Relaxed structures: MgCu9In2

One point defect at a time was put into MgCu9In2: In-on-Cu antisite (site 3 of 3); B interstitial. The perfect cell has 36 atoms. Its lattice was held, and the atoms relaxed.

A neutral In-on-Cu antisite (site 3 of 3) in MgCu9In2 (C2/m), 36-atom cell, relaxed in r2SCAN:
36
Lattice="-2.4706 1.4264 8.0115 7.412 -4.2793 0.0001 7.412 4.2793 0.0001" pbc="T T T"
Cu 4.951 -2.846 0.016
Cu 7.401 -1.407 0.01
Cu 7.595 1.321 0.038
Cu 2.469 1.415 0.016
Cu 9.86 2.853 0.01
Cu 12.185 -1.329 0.053
Mg 0.016 0.044 0.151
Mg 4.911 -0.036 0.151
Cu 6.182 2.137 1.888
Cu 8.628 -2.167 2
Cu 3.72 -2.109 2
Cu 6.16 -2.129 2.008
Cu 2.453 0.009 2.008
Cu 7.391 0.006 2.029
Cu 12.349 0.031 2.029
Cu 3.677 2.128 2.029
Cu 8.632 2.155 2.029
In 9.867 0.009 3.198
In 4.943 0.035 3.359
In 7.383 4.26 3.359
Cu 2.475 -1.424 4.014
Cu 7.412 -1.432 4.014
Cu 5.028 2.803 3.957
In 4.961 -2.779 4.565
In 2.417 1.372 4.565
In 7.451 1.404 4.596
Cu 6.141 -0.774 6.036
Cu 1.27 -0.652 6.036
Cu 3.718 -0.706 6.018
Cu 8.567 -0.673 6.02
Cu 5.039 1.35 5.973
Cu 0 1.412 6.018
Cu 9.807 1.476 6.02
Cu 6.292 3.52 5.973
In 3.709 3.565 6.108
Mg 7.42 1.422 7.879

A neutral In-on-Cu antisite (site 3 of 3) in MgCu9In2 (C2/m), 36-atom cell, relaxed in PBEsol (doubtful: it relaxed to a cell whose proportions differ from the given one's by over 8%):
36
Lattice="-2.4591 1.4202 7.989 7.3785 -4.26 0.0002 7.3784 4.2599 0.0004" pbc="T T T"
Cu 4.929 -2.837 0.019
Cu 7.366 -1.398 0.01
Cu 12.132 -1.325 0.05
Cu 7.557 1.317 0.036
Cu 2.462 1.41 0.019
Cu 9.813 2.84 0.011
Mg 0.017 0.046 0.128
Mg 4.888 -0.037 0.129
Cu 6.153 2.128 1.879
Cu 8.589 -2.155 1.996
Cu 3.701 -2.101 1.996
Cu 6.132 -2.119 2.006
Cu 2.442 0.009 2.005
Cu 7.357 0.008 2.027
Cu 12.293 0.03 2.028
Cu 3.661 2.119 2.028
Cu 8.591 2.144 2.027
In 9.823 0.009 3.193
In 4.921 0.036 3.344
In 7.349 4.241 3.344
Cu 5.012 2.787 3.946
Cu 2.464 -1.418 4.003
Cu 7.379 -1.425 4.003
In 4.94 -2.763 4.555
In 2.403 1.364 4.555
In 7.418 1.397 4.592
Cu 6.114 -0.769 6.02
Cu 1.264 -0.65 6.02
Cu 3.701 -0.702 6.002
Cu 8.53 -0.671 6.001
Cu 5.015 1.344 5.953
Cu -0.001 1.406 6.002
Cu 9.766 1.468 6.002
Cu 6.262 3.505 5.953
In 3.692 3.548 6.081
Mg 7.385 1.416 7.887

A neutral B interstitial in MgCu9In2 (C2/m), 36-atom cell, relaxed in r2SCAN:
37
Lattice="-2.4705 1.4266 8.0115 7.412 -4.2794 0.0001 7.4119 4.2793 0.0003" pbc="T T T"
Cu 7.412 -1.389 0
Mg 9.912 0.018 0.021
Mg 0.125 0.196 0.451
Cu 7.451 0.04 1.948
Cu 3.739 2.17 1.91
Cu 3.736 -2.146 1.975
Cu 6.192 -2.126 2.014
Cu 8.675 -2.127 2
Cu 2.498 0.015 2.007
Cu 12.378 0.021 2
Cu 6.23 2.142 2.035
Cu 8.674 2.136 1.967
In 4.982 0.024 3.284
In 9.897 -0.01 3.31
In 7.378 4.258 3.445
Cu 7.427 -1.346 4.005
Cu 4.959 2.793 3.972
Cu 9.902 2.808 3.995
In 2.426 1.29 4.455
In 4.988 -2.753 4.594
In 7.443 1.439 4.675
Cu 3.435 3.17 5.806
Cu 6.159 -0.712 6.031
Cu 3.694 -0.635 5.99
Cu 0.104 1.439 5.977
Cu 5.029 1.4 6.011
Cu 10.068 1.382 5.986
Cu 8.602 3.484 6.008
Cu 6.087 3.705 5.99
Cu 8.571 -0.603 6.064
B 4.315 4.591 6.735
Cu 2.502 -1.397 7.995
Cu 0.045 0.047 7.994
Mg 2.469 1.418 7.965
Cu 0.02 2.845 8.007
Cu 4.907 2.977 7.968
Cu 2.638 4.31 7.978

A neutral B interstitial in MgCu9In2 (C2/m), 36-atom cell, relaxed in PBEsol (doubtful: it relaxed to a cell whose proportions differ from the given one's by over 8%):
37
Lattice="-2.4591 1.4202 7.989 7.3785 -4.26 0.0002 7.3784 4.2599 0.0004" pbc="T T T"
Cu 7.379 -1.371 0.001
Mg 9.867 0.019 0.015
Cu 2.486 1.417 0
Mg 0.128 0.206 0.43
Cu 3.724 2.162 1.912
Cu 3.719 -2.133 1.968
Cu 6.164 -2.112 2.009
Cu 8.637 -2.115 1.998
Cu 2.488 0.017 2.004
Cu 7.418 0.042 1.951
Cu 12.325 0.023 1.996
Cu 6.2 2.134 2.028
Cu 8.633 2.131 1.965
In 4.959 0.026 3.282
In 9.856 -0.009 3.305
In 7.344 4.239 3.427
Cu 7.393 -1.342 3.996
Cu 4.936 2.789 3.962
Cu 9.857 2.794 3.984
In 2.409 1.277 4.445
In 4.967 -2.744 4.581
In 7.409 1.432 4.656
Cu 3.413 3.146 5.791
Cu 6.125 -0.724 6.018
Cu 3.677 -0.634 5.975
Cu 8.525 -0.592 6.043
Cu 0.105 1.431 5.962
Cu 5.015 1.392 5.985
Cu 10.026 1.374 5.966
Cu 8.562 3.463 5.99
Cu 6.061 3.687 5.97
B 4.298 4.565 6.712
Cu 4.887 2.958 7.946
Cu 2.494 -1.399 7.973
Cu 0.035 0.045 7.97
Mg 2.455 1.409 7.958
Cu 2.624 4.291 7.955
